Relaxed structures: Hg3ZnSe4

In Hg3ZnSe4, one Hg atom in 12 (site 2 of 2) was replaced by Al or Tl. All runs used one cell of 32 atoms, in which the atoms and the lattice relaxed.

Hg3ZnSe4 (I-42m), relaxed in GAM (VASP):
{"group": "I-42m", "cell": {"a": 6.265, "c": 12.483}, "sites": [["Hg", "2a", 0, 0, 0], ["Hg", "4d", 0, 0.5, 0.25], ["Se", "8i", 0.234, 0.234, 0.3819], ["Zn", "2b", 0, 0, 0.5]]}

Hg3ZnSe4 (I-42m), relaxed in r2SCAN+D3(BJ)-ATM+SOC (our DFT code):
{"group": "I-42m", "cell": {"a": 6.015, "c": 11.981}, "sites": [["Hg", "2a", 0, 0, 0], ["Hg", "4d", 0, 0.5, 0.25], ["Se", "8i", 0.2351, 0.2351, 0.3816], ["Zn", "2b", 0, 0, 0.5]]}

Al substituting for Hg (site 2 of 2) in Hg3ZnSe4 (I-42m), 1 in 12, relaxed in r2SCAN (our DFT code):
{"group": "I-4", "cell": {"a": 8.564, "c": 23.987}, "sites": [["Al", "2b", 0, 0, 0.5], ["Hg", "2a", 0, 0, 0], ["Hg", "2c", 0, 0.5, 0.25], ["Hg", "2d", 0, 0.5, 0.75], ["Hg", "4e", 0, 0, 0.2417], ["Hg", "4f", 0, 0.5, 0.5035], ["Hg", "8g", 0.2421, 0.2513, 0.6281], ["Se", "8g", 0.0117, 0.2307, 0.4409], ["Se", "8g", 0.0147, 0.2483, 0.9335], ["Se", "8g", 0.0183, 0.7413, 0.1792], ["Se", "8g", 0.0196, 0.7567, 0.6864], ["Zn", "8g", 0.2418, 0.7549, 0.6218]]}

Al substituting for Hg (site 2 of 2) in Hg3ZnSe4 (I-42m), 1 in 12, relaxed in PBEsol (our DFT code):
{"group": "I-4", "cell": {"a": 8.496, "c": 23.822}, "sites": [["Al", "2b", 0, 0, 0.5], ["Hg", "2a", 0, 0, 0], ["Hg", "2c", 0, 0.5, 0.25], ["Hg", "2d", 0, 0.5, 0.75], ["Hg", "4e", 0, 0, 0.2425], ["Hg", "4f", 0, 0.5, 0.5031], ["Hg", "8g", 0.2424, 0.2507, 0.6267], ["Se", "8g", 0.0119, 0.2326, 0.4403], ["Se", "8g", 0.0146, 0.248, 0.9336], ["Se", "8g", 0.0167, 0.7422, 0.1797], ["Se", "8g", 0.0176, 0.7565, 0.6865], ["Zn", "8g", 0.2423, 0.7541, 0.6227]]}

Al substituting for Hg (site 2 of 2) in Hg3ZnSe4 (I-42m), 1 in 12, relaxed in GAM (VASP):
{"group": "I-4", "cell": {"a": 8.858, "c": 24.804}, "sites": [["Al", "2b", 0, 0, 0.5], ["Hg", "2a", 0, 0, 0], ["Hg", "2c", 0, 0.5, 0.25], ["Hg", "2d", 0, 0.5, 0.75], ["Hg", "4e", 0, 0, 0.2434], ["Hg", "4f", 0, 0.5, 0.5053], ["Hg", "8g", 0.245, 0.2488, 0.6269], ["Se", "8g", 0.0139, 0.2271, 0.4422], ["Se", "8g", 0.0155, 0.2478, 0.9336], ["Se", "8g", 0.0169, 0.755, 0.6856], ["Se", "8g", 0.0192, 0.7422, 0.1795], ["Zn", "8g", 0.2405, 0.7538, 0.6221]]}

Al substituting for Hg (site 2 of 2) in Hg3ZnSe4 (I-42m), 1 in 12, relaxed in r2SCAN+D3(BJ)-ATM+SOC (our DFT code):
{"group": "I-4", "cell": {"a": 8.504, "c": 23.836}, "sites": [["Al", "2b", 0, 0, 0.5], ["Hg", "2a", 0, 0, 0], ["Hg", "2c", 0, 0.5, 0.25], ["Hg", "2d", 0, 0.5, 0.75], ["Hg", "4e", 0, 0, 0.2417], ["Hg", "4f", 0, 0.5, 0.5029], ["Hg", "8g", 0.2417, 0.2515, 0.628], ["Se", "8g", 0.0111, 0.2314, 0.4407], ["Se", "8g", 0.014, 0.2485, 0.9337], ["Se", "8g", 0.0173, 0.7414, 0.1794], ["Se", "8g", 0.0191, 0.7569, 0.6867], ["Zn", "8g", 0.2422, 0.7545, 0.622]]}

Al substituting for Hg (site 2 of 2) in Hg3ZnSe4 (I-42m), 1 in 12, relaxed in HSE06 (our DFT code):
{"group": "I-4", "cell": {"a": 8.568, "c": 24.079}, "sites": [["Al", "2b", 0, 0, 0.5], ["Hg", "2a", 0, 0, 0], ["Hg", "2c", 0, 0.5, 0.25], ["Hg", "2d", 0, 0.5, 0.75], ["Hg", "4e", 0, 0, 0.2432], ["Hg", "4f", 0, 0.5, 0.5038], ["Hg", "8g", 0.2434, 0.2506, 0.6267], ["Se", "8g", 0.0115, 0.2313, 0.4411], ["Se", "8g", 0.0136, 0.248, 0.9339], ["Se", "8g", 0.0158, 0.7428, 0.1803], ["Se", "8g", 0.016, 0.7557, 0.6864], ["Zn", "8g", 0.2424, 0.7537, 0.6227]]}

Tl substituting for Hg (site 2 of 2) in Hg3ZnSe4 (I-42m), 1 in 12, relaxed in r2SCAN (our DFT code):
{"group": "I-4", "cell": {"a": 8.597, "c": 24.264}, "sites": [["Hg", "2a", 0, 0, 0], ["Hg", "2c", 0, 0.5, 0.25], ["Hg", "2d", 0, 0.5, 0.75], ["Hg", "4e", 0, 0, 0.2524], ["Hg", "4f", 0, 0.5, 0.5015], ["Hg", "8g", 0.2467, 0.7526, 0.8732], ["Se", "8g", 0.0147, 0.2603, 0.431], ["Se", "8g", 0.0157, 0.2489, 0.9339], ["Se", "8g", 0.0158, 0.7527, 0.1859], ["Se", "8g", 0.0159, 0.7479, 0.6833], ["Tl", "2b", 0, 0, 0.5], ["Zn", "8g", 0.2471, 0.7523, 0.126]]}

Tl substituting for Hg (site 2 of 2) in Hg3ZnSe4 (I-42m), 1 in 12, relaxed in PBEsol (our DFT code):
{"group": "I-4", "cell": {"a": 8.533, "c": 24.073}, "sites": [["Hg", "2a", 0, 0, 0], ["Hg", "2c", 0, 0.5, 0.25], ["Hg", "2d", 0, 0.5, 0.75], ["Hg", "4e", 0, 0, 0.2516], ["Hg", "4f", 0, 0.5, 0.5017], ["Hg", "8g", 0.2468, 0.7512, 0.8734], ["Se", "8g", 0.0142, 0.2598, 0.4314], ["Se", "8g", 0.0146, 0.752, 0.1857], ["Se", "8g", 0.0151, 0.2488, 0.934], ["Se", "8g", 0.0156, 0.7484, 0.6837], ["Tl", "2b", 0, 0, 0.5], ["Zn", "8g", 0.2474, 0.7523, 0.126]]}

Tl substituting for Hg (site 2 of 2) in Hg3ZnSe4 (I-42m), 1 in 12, relaxed in GAM (VASP):
{"group": "I-4", "cell": {"a": 8.899, "c": 25.093}, "sites": [["Hg", "2a", 0, 0, 0], ["Hg", "2c", 0, 0.5, 0.25], ["Hg", "2d", 0, 0.5, 0.75], ["Hg", "4e", 0, 0, 0.2509], ["Hg", "4f", 0, 0.5, 0.5012], ["Hg", "8g", 0.246, 0.7511, 0.873], ["Se", "8g", 0.0152, 0.2573, 0.4318], ["Se", "8g", 0.0161, 0.2493, 0.934], ["Se", "8g", 0.0163, 0.7513, 0.1851], ["Se", "8g", 0.0166, 0.7491, 0.6838], ["Tl", "2b", 0, 0, 0.5], ["Zn", "8g", 0.2477, 0.2485, 0.8743]]}

Tl substituting for Hg (site 2 of 2) in Hg3ZnSe4 (I-42m), 1 in 12, relaxed in r2SCAN+D3(BJ)-ATM+SOC (our DFT code):
{"group": "I-4", "cell": {"a": 8.538, "c": 24.099}, "sites": [["Hg", "2a", 0, 0, 0], ["Hg", "2c", 0, 0.5, 0.25], ["Hg", "2d", 0, 0.5, 0.75], ["Hg", "4e", 0, 0, 0.2524], ["Hg", "4f", 0, 0.5, 0.5017], ["Hg", "8g", 0.2467, 0.7522, 0.8733], ["Se", "8g", 0.0141, 0.2602, 0.4313], ["Se", "8g", 0.0149, 0.7526, 0.186], ["Se", "8g", 0.0151, 0.2487, 0.934], ["Se", "8g", 0.0154, 0.7479, 0.6835], ["Tl", "2b", 0, 0, 0.5], ["Zn", "8g", 0.247, 0.7522, 0.126]]}
